Computed properties of Sr2Cu2In2Se5S (Cm)

This crystal was derived from SrCuInS3 (Cmcm) by replacing 83.3% of the S by Se in an ordered pattern.

Method
VASP relaxed the cell in r2SCAN, with PBE PAW potentials (S, Cu, Se, Sr_sv, In_d), a 500 eV cutoff, Gaussian smearing of 0.02 eV. That geometry also served for the hybrid HSE06 (VASP). A copy was also relaxed with PBEsol (VASP).

Computing times, on virtual CPUs of a shared Intel Xeon server
Method | k-points | One run
r2SCAN (VASP) | 7×7×3 | not given
r2SCAN (GPAW) | 7×7×3 | 15 min on 8 CPUs
PBEsol (VASP) | 7×7×3 | not given
HSE06 (VASP) | 4×4×2 | not given
One run is the wall time to compute the 12-atom cell from scratch, at fixed geometry with those k-points, plus any analysis of its bands, orbitals and charges, which differs between methods.

The formation energy's elemental references include the S8 molecule.

Structure
The crystal is monoclinic (Cm). Its primitive cell in POSCAR format:
Sr2Cu2In2Se5S
1.0
-0.201 -6.5639 -2.0099
0.201 6.5639 -2.0099
10.6762 0.3235 0
Se S Cu Sr In
5 1 2 2 2
Direct
0.0764 0.9236 0.2496
0.9234 0.0766 0.7567
0.6396 0.3604 0.5668
0.3666 0.6334 0.4358
0.6317 0.3683 0.9509
0.367 0.633 0.0567
0.4619 0.5381 0.2474
0.5318 0.4682 0.7414
0.756 0.244 0.2234
0.2468 0.7532 0.777
0.9935 0.0065 0.0009
0.0054 0.9946 0.4933

Properties
Band gap (eV): r2SCAN gives 0.46, HSE06 gives 1.05, PBEsol gives 0.19
Formation energy (eV/atom): r2SCAN gives −1.081, PBEsol gives −0.904
Volume per atom (Å³): r2SCAN gives 23.45, PBEsol gives 22.53
Harmonic-mean electron mass (m_e): r2SCAN gives 0.167

In r2SCAN the gap is direct; the valence edge is mainly Cu d and Se p; the conduction edge is mainly In s and Se p.

Stability
At 0 K, the machine-learned potential PET-OMat-S finds no imaginary vibration in a supercell of 48 atoms. Its r2SCAN energy of mixing from SrCuInS3 and SrCuInSe3 in the Cmcm structure is +5 meV/atom.